Relaxed structures: HfTi4N4

One point defect at a time was put into HfTi4N4: Ti vacancy; Ti-on-Hf antisite; Ti interstitial. The perfect cell has 36 atoms. Its lattice was held, and the atoms relaxed.

A neutral Ti vacancy in HfTi4N4 (I4/m), 36-atom cell, relaxed in r2SCAN:
35
Lattice="0 6.8345 4.22 0 6.8345 -4.22 -6.8345 0 -4.22" pbc="T T T"
Ti -4.763 6.123 -6.33
Ti -6.11 9.049 -6.33
Ti -2.659 5.566 -4.253
Ti -5.621 11.006 -4.252
N -6.14 2.083 -4.219
Ti -5.621 4.171 -4.188
N -4.758 6.134 -4.204
N -2.083 7.533 -4.233
Ti -4.168 8.09 -4.208
N -6.14 8.917 -4.221
N -4.136 1.339 -2.11
N -1.307 2.73 -2.11
Hf -3.368 3.399 -2.11
N -5.399 4.099 -2.11
Ti -0.746 4.677 -2.11
N -2.693 5.476 -2.11
Ti -4.632 6.06 -2.11
Ti -2.152 7.534 -2.11
N -4.082 8.181 -2.11
Ti -6.091 9.011 -2.11
N -1.343 9.472 -2.11
Hf -3.345 10.303 -2.11
N -5.482 10.965 -2.11
N -2.812 12.388 -2.11
Ti -1.25 9.523 -0.07
N -0.691 4.762 -0.021
Ti -2.659 5.566 0.033
N -4.758 6.134 -0.016
N -2.083 7.533 0.013
Ti -4.168 8.09 -0.012
N -0.691 11.596 0.021
Ti -1.25 2.688 0.07
Hf -0.019 6.804 0.097
Ti -2.214 7.562 2.11
Hf -0.019 6.804 4.123

A neutral Ti vacancy in HfTi4N4 (I4/m), 36-atom cell, relaxed in PBEsol:
35
Lattice="0 6.7881 4.1984 0 6.7881 -4.1984 -6.7881 0 -4.1984" pbc="T T T"
Ti -4.72 6.077 -6.298
Ti -6.062 8.99 -6.298
N -6.095 2.07 -4.197
Ti -5.583 4.146 -4.17
Ti -2.64 5.534 -4.226
N -4.722 6.088 -4.185
N -2.074 7.486 -4.208
Ti -4.144 8.031 -4.188
N -6.095 8.858 -4.2
Ti -5.583 10.934 -4.226
N -4.114 1.326 -2.099
N -1.296 2.705 -2.099
Hf -3.349 3.376 -2.099
N -5.379 4.079 -2.099
Ti -0.744 4.638 -2.099
N -2.67 5.442 -2.099
Ti -4.598 6.015 -2.099
Ti -2.14 7.491 -2.099
N -4.059 8.122 -2.099
Ti -6.04 8.953 -2.099
N -1.328 9.418 -2.099
Hf -3.324 10.231 -2.099
N -5.449 10.896 -2.099
N -2.778 12.304 -2.099
Ti -1.237 9.45 -0.064
N -0.694 4.723 -0.01
Ti -2.64 5.534 0.028
N -4.722 6.088 -0.014
N -2.074 7.486 0.01
Ti -4.144 8.031 -0.01
N -0.694 11.511 0.01
Ti -1.237 2.662 0.064
Hf -0.019 6.756 0.098
Ti -2.199 7.52 2.099
Hf -0.019 6.756 4.101

A neutral Ti-on-Hf antisite in HfTi4N4 (I4/m), 36-atom cell, relaxed in r2SCAN:
{"group": "I4/m", "cell": {"a": 9.665, "c": 8.44}, "sites": [["Hf", "2b", 0, 0, 0.5], ["Hf", "4d", 0, 0.5, 0.25], ["N", "8h", 0.0986, 0.8013, 0], ["N", "8h", 0.1011, 0.7955, 0.5], ["N", "16i", 0.1015, 0.2961, 0.2498], ["Ti", "2a", 0, 0, 0], ["Ti", "8h", 0.1022, 0.2851, 0], ["Ti", "8h", 0.1042, 0.2882, 0.5], ["Ti", "16i", 0.1034, 0.7898, 0.2493]]}

A neutral Ti-on-Hf antisite in HfTi4N4 (I4/m), 36-atom cell, relaxed in PBEsol:
{"group": "I4/m", "cell": {"a": 9.6, "c": 8.397}, "sites": [["Hf", "2b", 0, 0, 0.5], ["Hf", "4d", 0, 0.5, 0.25], ["N", "8h", 0.0983, 0.8012, 0], ["N", "8h", 0.1008, 0.795, 0.5], ["N", "16i", 0.1014, 0.2955, 0.2499], ["Ti", "2a", 0, 0, 0], ["Ti", "8h", 0.1024, 0.2844, 0], ["Ti", "8h", 0.1045, 0.2876, 0.5], ["Ti", "16i", 0.1034, 0.7888, 0.2494]]}

A neutral Ti interstitial in HfTi4N4 (I4/m), 36-atom cell, relaxed in r2SCAN:
37
Lattice="0 6.8345 4.22 0 6.8345 -4.22 -6.8345 0 -4.22" pbc="T T T"
Ti -4.797 6.094 -6.335
Ti -6.123 8.844 -6.314
Ti -2.714 5.499 -4.258
N -6.102 2.047 -4.246
Ti -5.528 4.067 -4.161
N -4.757 6.07 -4.218
N -2.031 7.438 -4.163
Ti -4.173 8.049 -4.206
N -6.16 8.879 -4.21
Ti -5.565 10.943 -4.241
Ti -0.799 6.489 -2.604
Ti -4.624 6.058 -2.154
Ti -6.087 8.923 -2.152
N -4.143 1.281 -2.091
N -1.384 2.566 -2.07
N -5.491 4.045 -2.094
N -2.618 5.458 -2.103
N -4.208 8.164 -2.129
N -1.339 9.566 -2.06
Hf -3.447 10.266 -2.125
N -5.477 10.876 -2.089
N -2.743 12.292 -2.133
Hf -3.422 3.365 -2.034
Ti -0.626 4.377 -1.947
Ti -2.297 7.802 -1.919
Hf -6.662 6.812 -0.474
Ti -1.26 2.566 0.05
Ti -2.676 5.533 0.007
N -4.694 6.086 -0.043
Hf -0.016 6.771 0.048
Ti -4.145 8.083 0.043
N -0.679 4.643 0.085
N -2.113 7.53 0.095
Ti -1.29 9.523 0.06
N -0.678 11.603 0.074
Ti -0.694 4.607 2.126
Ti -2.195 7.502 2.136

A neutral Ti interstitial in HfTi4N4 (I4/m), 36-atom cell, relaxed in PBEsol:
37
Lattice="0 6.7881 4.1984 0 6.7881 -4.1984 -6.7881 0 -4.1984" pbc="T T T"
Ti -4.717 6.038 -6.296
Ti -6.072 8.819 -6.272
N -6.063 2.044 -4.222
Ti -2.686 5.463 -4.227
N -4.723 6.028 -4.195
Ti -4.144 7.984 -4.179
N -6.108 8.824 -4.189
Ti -5.548 10.891 -4.198
Ti -5.502 4.053 -4.142
N -2.012 7.392 -4.125
Ti -0.678 6.409 -2.68
N -4.123 1.274 -2.078
N -1.37 2.531 -2.054
N -5.46 4.029 -2.073
N -2.566 5.462 -2.09
Ti -4.575 5.993 -2.143
N -4.186 8.108 -2.109
Ti -6.04 8.881 -2.141
Hf -3.429 10.19 -2.1
N -5.462 10.817 -2.066
N -2.72 12.211 -2.114
Hf -3.398 3.343 -2.039
N -1.341 9.473 -2.041
Ti -0.681 4.341 -1.908
Ti -2.296 7.703 -1.925
Hf -6.638 6.79 -0.526
Ti -2.663 5.491 0.019
N -4.668 6.049 -0.048
Hf -0.016 6.729 0.041
Ti -4.122 8.023 0.042
Ti -1.253 2.552 0.061
N -0.688 4.623 0.091
N -2.097 7.468 0.08
Ti -1.282 9.439 0.056
N -0.683 11.524 0.077
Ti -0.716 4.567 2.117
Ti -2.195 7.457 2.123
